Relaxed structures: SnGe

In SnGe, one Sn atom in 12 (site 2 of 3) was replaced by Al, In or Sb. All runs used one cell of 24 atoms, in which the atoms and the lattice relaxed.

SnGe (P-1), relaxed in HSE06:
{"group": "P-1", "cell": {"a": 4.334, "b": 7.513, "c": 11.389, "alpha": 108.73, "beta": 100.96, "gamma": 90.01}, "sites": [["Ge", "2i", 0.3167, 0.7933, 0.6336], ["Ge", "2i", 0.359, 0.526, 0.7178], ["Ge", "2i", 0.4772, 0.631, 0.9544], ["Sn", "2i", 0.0186, 0.8386, 0.0372], ["Sn", "2i", 0.1511, 0.992, 0.302], ["Sn", "2i", 0.1911, 0.6725, 0.3822]]}

SnGe (P-1), relaxed in HSEsol:
{"group": "P-1", "cell": {"a": 4.292, "b": 7.439, "c": 11.27, "alpha": 108.71, "beta": 100.97, "gamma": 90.01}, "sites": [["Ge", "2i", 0.3165, 0.7933, 0.6339], ["Ge", "2i", 0.3594, 0.5258, 0.7181], ["Ge", "2i", 0.4775, 0.631, 0.9545], ["Sn", "2i", 0.0189, 0.8385, 0.0373], ["Sn", "2i", 0.1516, 0.9919, 0.3024], ["Sn", "2i", 0.1909, 0.6721, 0.3824]]}

Al substituting for Sn (site 2 of 3) in SnGe (P-1), 1 in 12, relaxed in r2SCAN:
24
Lattice="-2.5333 -4.3069 7.0428 2.5335 -4.3047 -7.0414 8.667 2.1516 6.9711" pbc="T T T"
Sn 2.434 -4.305 -5.654
Ge 1.326 -6.435 -2.278
Ge 1.334 -2.177 -2.276
Sn 5.061 -4.306 -2.061
Ge 3.659 -2.155 -1.368
Ge 3.715 -6.459 1.094
Ge 3.742 -2.154 1.099
Sn -0.095 -4.306 1.346
Ge 7.535 -4.271 1.284
Sn 2.592 -4.3 2.149
Sn 6.18 -2.153 2.165
Sn 2.596 -0.008 2.156
Sn 6.031 -6.46 4.838
Al 6.04 -2.153 4.853
Sn 2.518 -4.306 4.975
Sn 8.636 -2.153 5.502
Ge 1.114 -2.151 5.664
Ge 5.028 -4.218 5.852
Ge 5.032 -0.089 5.855
Ge 5.001 -4.343 8.324
Sn 3.675 -2.155 9.058
Ge 7.319 -4.296 9.249
Ge 7.318 -0.013 9.247
Sn 6.216 -2.156 12.596

Al substituting for Sn (site 2 of 3) in SnGe (P-1), 1 in 12, relaxed in PBEsol:
24
Lattice="-2.5248 -4.2975 7.0262 2.5243 -4.2949 -7.0248 8.6447 2.1474 6.9575" pbc="T T T"
Sn 2.427 -4.295 -5.641
Ge 1.319 -6.42 -2.273
Ge 1.326 -2.173 -2.272
Sn 5.052 -4.296 -2.048
Ge 3.645 -2.15 -1.372
Ge 3.702 -6.445 1.091
Ge 3.728 -2.149 1.093
Sn -0.088 -4.296 1.338
Ge 7.515 -4.258 1.29
Sn 2.589 -4.289 2.154
Sn 6.156 -2.148 2.16
Sn 2.593 -0.008 2.159
Sn 6.008 -6.445 4.821
Al 6.016 -2.148 4.836
Sn 2.517 -4.296 4.972
Sn 8.606 -2.147 5.487
Ge 1.112 -2.145 5.647
Ge 5.021 -4.208 5.846
Ge 5.027 -0.088 5.849
Ge 4.99 -4.337 8.313
Sn 3.666 -2.15 9.032
Ge 7.304 -4.284 9.229
Ge 7.303 -0.014 9.228
Sn 6.197 -2.15 12.566

Al substituting for Sn (site 2 of 3) in SnGe (P-1), 1 in 12, relaxed in HSE06:
24
Lattice="-2.5318 -4.3084 7.0432 2.5324 -4.306 -7.0414 8.6674 2.1516 6.9729" pbc="T T T"
Sn 2.435 -4.306 -5.655
Ge 1.324 -6.437 -2.275
Ge 1.331 -2.177 -2.273
Sn 5.058 -4.308 -2.062
Ge 3.659 -2.156 -1.365
Ge 3.715 -6.462 1.103
Ge 3.741 -2.154 1.107
Sn -0.093 -4.307 1.346
Ge 7.533 -4.273 1.282
Sn 2.589 -4.301 2.153
Sn 6.182 -2.154 2.162
Sn 2.593 -0.008 2.159
Sn 6.035 -6.462 4.837
Al 6.045 -2.155 4.847
Sn 2.517 -4.308 4.974
Sn 8.638 -2.154 5.509
Ge 1.118 -2.152 5.669
Ge 5.027 -4.222 5.847
Ge 5.031 -0.088 5.85
Ge 5 -4.345 8.323
Sn 3.677 -2.156 9.061
Ge 7.323 -4.298 9.249
Ge 7.321 -0.013 9.247
Sn 6.216 -2.157 12.6

Al substituting for Sn (site 2 of 3) in SnGe (P-1), 1 in 12, relaxed in HSEsol:
24
Lattice="-2.5088 -4.2663 6.9765 2.5091 -4.2635 -6.9747 8.5819 2.1306 6.9046" pbc="T T T"
Sn 2.412 -4.264 -5.602
Ge 1.313 -6.375 -2.255
Ge 1.319 -2.155 -2.254
Sn 5.012 -4.264 -2.04
Ge 3.623 -2.134 -1.357
Ge 3.676 -6.398 1.09
Ge 3.699 -2.134 1.092
Sn -0.092 -4.265 1.332
Ge 7.46 -4.23 1.274
Sn 2.564 -4.259 2.136
Sn 6.115 -2.133 2.136
Sn 2.569 -0.008 2.142
Sn 5.974 -6.398 4.786
Al 5.982 -2.133 4.798
Sn 2.495 -4.265 4.93
Sn 8.555 -2.133 5.452
Ge 1.106 -2.131 5.612
Ge 4.98 -4.183 5.795
Ge 4.984 -0.083 5.799
Ge 4.95 -4.304 8.247
Sn 3.637 -2.135 8.97
Ge 7.249 -4.256 9.159
Ge 7.249 -0.013 9.158
Sn 6.154 -2.136 12.477

In substituting for Sn (site 2 of 3) in SnGe (P-1), 1 in 12, relaxed in r2SCAN:
24
Lattice="-2.5504 -4.3305 7.0796 2.5517 -4.3277 -7.0774 8.7041 2.1615 6.9986" pbc="T T T"
Sn 2.459 -4.328 -5.681
Ge 1.358 -6.488 -2.29
Ge 1.337 -2.172 -2.299
Sn 5.058 -4.317 -2.074
Ge 3.653 -2.159 -1.391
Ge 3.732 -6.495 1.099
Ge 3.736 -2.164 1.083
Ge 7.579 -4.304 1.302
Sn -0.086 -4.329 1.37
Sn 6.202 -2.166 2.073
Sn 2.615 -4.326 2.166
Sn 2.613 -0.005 2.168
In 6.068 -2.164 4.849
Sn 6.067 -6.496 4.859
Sn 2.518 -4.343 5
Sn 8.768 -2.172 5.552
Ge 1.133 -2.172 5.696
Ge 5.005 -4.311 5.911
Ge 4.996 -0.02 5.914
Ge 5.025 -4.36 8.374
Sn 3.679 -2.168 9.102
Ge 7.356 -4.326 9.283
Ge 7.359 -0.01 9.288
Sn 6.237 -2.167 12.66

In substituting for Sn (site 2 of 3) in SnGe (P-1), 1 in 12, relaxed in PBEsol:
24
Lattice="-2.5403 -4.3198 7.0602 2.5408 -4.3174 -7.0585 8.6806 2.1574 6.9842" pbc="T T T"
Sn 2.454 -4.318 -5.666
Ge 1.349 -6.472 -2.284
Ge 1.325 -2.167 -2.294
Sn 5.045 -4.305 -2.058
Ge 3.635 -2.152 -1.393
Ge 3.717 -6.48 1.096
Ge 3.72 -2.159 1.078
Ge 7.56 -4.291 1.307
Sn -0.078 -4.319 1.366
Sn 6.179 -2.16 2.063
Sn 2.613 -4.315 2.172
Sn 2.611 -0.006 2.173
Sn 6.042 -6.48 4.839
In 6.044 -2.157 4.827
Sn 2.517 -4.332 4.997
Sn 8.733 -2.167 5.539
Ge 1.129 -2.167 5.677
Ge 5.001 -4.296 5.899
Ge 4.99 -0.022 5.903
Ge 5.016 -4.35 8.359
Sn 3.67 -2.162 9.073
Ge 7.341 -4.313 9.262
Ge 7.345 -0.01 9.268
Sn 6.216 -2.159 12.627

In substituting for Sn (site 2 of 3) in SnGe (P-1), 1 in 12, relaxed in HSE06:
24
Lattice="-2.5489 -4.3312 7.078 2.5508 -4.3282 -7.0755 8.7049 2.1609 6.9986" pbc="T T T"
Sn 2.46 -4.328 -5.681
Ge 1.356 -6.489 -2.287
Ge 1.333 -2.171 -2.296
Sn 5.054 -4.317 -2.074
Ge 3.653 -2.159 -1.386
Ge 3.733 -6.497 1.108
Ge 3.735 -2.165 1.093
Ge 7.579 -4.305 1.299
Sn -0.083 -4.33 1.37
Sn 6.205 -2.166 2.069
Sn 2.612 -4.327 2.169
Sn 2.609 -0.005 2.171
In 6.074 -2.165 4.844
Sn 6.071 -6.498 4.856
Sn 2.516 -4.345 4.998
Sn 8.77 -2.173 5.556
Ge 1.136 -2.174 5.699
Ge 5.004 -4.314 5.902
Ge 4.994 -0.019 5.905
Ge 5.026 -4.36 8.369
Sn 3.682 -2.169 9.102
Ge 7.36 -4.327 9.281
Ge 7.363 -0.011 9.285
Sn 6.237 -2.168 12.661

In substituting for Sn (site 2 of 3) in SnGe (P-1), 1 in 12, relaxed in HSEsol:
24
Lattice="-2.524 -4.2872 7.0089 2.5258 -4.2831 -7.0056 8.616 2.1381 6.9284" pbc="T T T"
Sn 2.436 -4.283 -5.624
Ge 1.342 -6.422 -2.264
Ge 1.318 -2.151 -2.274
Sn 5.008 -4.274 -2.051
Ge 3.616 -2.137 -1.377
Ge 3.692 -6.429 1.094
Ge 3.693 -2.142 1.077
Ge 7.503 -4.262 1.289
Sn -0.083 -4.286 1.358
Sn 6.137 -2.145 2.045
Sn 2.587 -4.282 2.152
Sn 2.584 -0.005 2.152
Sn 6.008 -6.431 4.805
In 6.011 -2.141 4.788
Sn 2.494 -4.301 4.953
Sn 8.677 -2.152 5.501
Ge 1.123 -2.152 5.64
Ge 4.96 -4.266 5.846
Ge 4.949 -0.022 5.848
Ge 4.974 -4.316 8.29
Sn 3.641 -2.148 9.011
Ge 7.283 -4.283 9.19
Ge 7.287 -0.011 9.195
Sn 6.173 -2.147 12.535

Sb substituting for Sn (site 2 of 3) in SnGe (P-1), 1 in 12, relaxed in r2SCAN:
24
Lattice="-2.5549 -4.3602 7.1117 2.5523 -4.3594 -7.1121 8.7132 2.1828 7.0322" pbc="T T T"
Sn 2.474 -4.36 -5.694
Ge 1.328 -6.547 -2.308
Ge 1.332 -2.173 -2.308
Sn 5.037 -4.361 -2.092
Ge 3.666 -2.186 -1.377
Ge 3.709 -6.54 1.097
Ge 3.712 -2.179 1.11
Ge 7.621 -4.382 1.322
Sn -0.106 -4.358 1.42
Sn 6.25 -2.179 1.919
Sn 2.614 -4.363 2.171
Sn 2.628 0.005 2.188
Sn 6.116 -6.535 4.849
Sb 6.074 -2.181 4.824
Sn 2.461 -4.357 5.009
Sn 8.815 -2.177 5.633
Ge 1.104 -2.171 5.728
Ge 4.964 -4.396 5.945
Ge 4.983 0.039 5.951
Ge 5.064 -4.334 8.43
Sn 3.652 -2.177 9.127
Ge 7.385 -4.364 9.343
Ge 7.386 0.012 9.346
Sn 6.257 -2.177 12.748

Sb substituting for Sn (site 2 of 3) in SnGe (P-1), 1 in 12, relaxed in PBEsol:
24
Lattice="-2.5442 -4.348 7.0834 2.5413 -4.3479 -7.0844 8.6971 2.1777 7.0121" pbc="T T T"
Sn 2.471 -4.349 -5.668
Ge 1.318 -6.531 -2.298
Ge 1.326 -2.167 -2.297
Sn 5.026 -4.351 -2.072
Ge 3.656 -2.18 -1.373
Ge 3.693 -6.523 1.092
Ge 3.695 -2.172 1.108
Ge 7.608 -4.374 1.327
Sn -0.102 -4.346 1.419
Sn 6.231 -2.173 1.9
Sn 2.611 -4.353 2.171
Sn 2.628 0.007 2.192
Sn 6.102 -6.516 4.826
Sb 6.065 -2.174 4.8
Sn 2.461 -4.343 4.998
Sn 8.796 -2.17 5.62
Ge 1.098 -2.165 5.7
Ge 4.959 -4.38 5.926
Ge 4.979 0.038 5.932
Ge 5.062 -4.318 8.408
Sn 3.642 -2.17 9.086
Ge 7.378 -4.352 9.314
Ge 7.379 0.014 9.317
Sn 6.246 -2.172 12.706

Sb substituting for Sn (site 2 of 3) in SnGe (P-1), 1 in 12, relaxed in HSE06:
24
Lattice="-2.5526 -4.3597 7.1101 2.5509 -4.3597 -7.1107 8.7095 2.182 7.0318" pbc="T T T"
Sn 2.474 -4.36 -5.696
Ge 1.326 -6.547 -2.305
Ge 1.328 -2.173 -2.305
Sn 5.035 -4.361 -2.092
Ge 3.666 -2.187 -1.372
Ge 3.709 -6.539 1.107
Ge 3.712 -2.179 1.119
Ge 7.617 -4.382 1.319
Sn -0.104 -4.358 1.414
Sn 6.251 -2.18 1.921
Sn 2.608 -4.363 2.174
Sn 2.624 0.005 2.192
Sn 6.117 -6.535 4.847
Sb 6.072 -2.183 4.819
Sn 2.46 -4.357 5.007
Sn 8.804 -2.178 5.631
Ge 1.108 -2.171 5.732
Ge 4.963 -4.396 5.936
Ge 4.984 0.037 5.942
Ge 5.06 -4.335 8.425
Sn 3.654 -2.177 9.129
Ge 7.384 -4.364 9.34
Ge 7.387 0.011 9.342
Sn 6.253 -2.177 12.747

Sb substituting for Sn (site 2 of 3) in SnGe (P-1), 1 in 12, relaxed in HSEsol:
24
Lattice="-2.5298 -4.3164 7.0372 2.5279 -4.3166 -7.038 8.614 2.1609 6.9535" pbc="T T T"
Sn 2.454 -4.317 -5.635
Ge 1.312 -6.48 -2.282
Ge 1.311 -2.153 -2.282
Sn 4.985 -4.315 -2.066
Ge 3.623 -2.166 -1.362
Ge 3.668 -6.474 1.092
Ge 3.671 -2.157 1.103
Ge 7.54 -4.34 1.305
Sn -0.102 -4.315 1.397
Sn 6.187 -2.158 1.883
Sn 2.584 -4.319 2.153
Sn 2.601 0.004 2.173
Sn 6.045 -6.469 4.794
Sb 5.994 -2.162 4.754
Sn 2.43 -4.316 4.957
Sn 8.701 -2.156 5.562
Ge 1.092 -2.149 5.669
Ge 4.907 -4.353 5.876
Ge 4.932 0.038 5.882
Ge 5.006 -4.29 8.338
Sn 3.611 -2.155 9.031
Ge 7.305 -4.32 9.239
Ge 7.308 0.01 9.243
Sn 6.18 -2.154 12.61
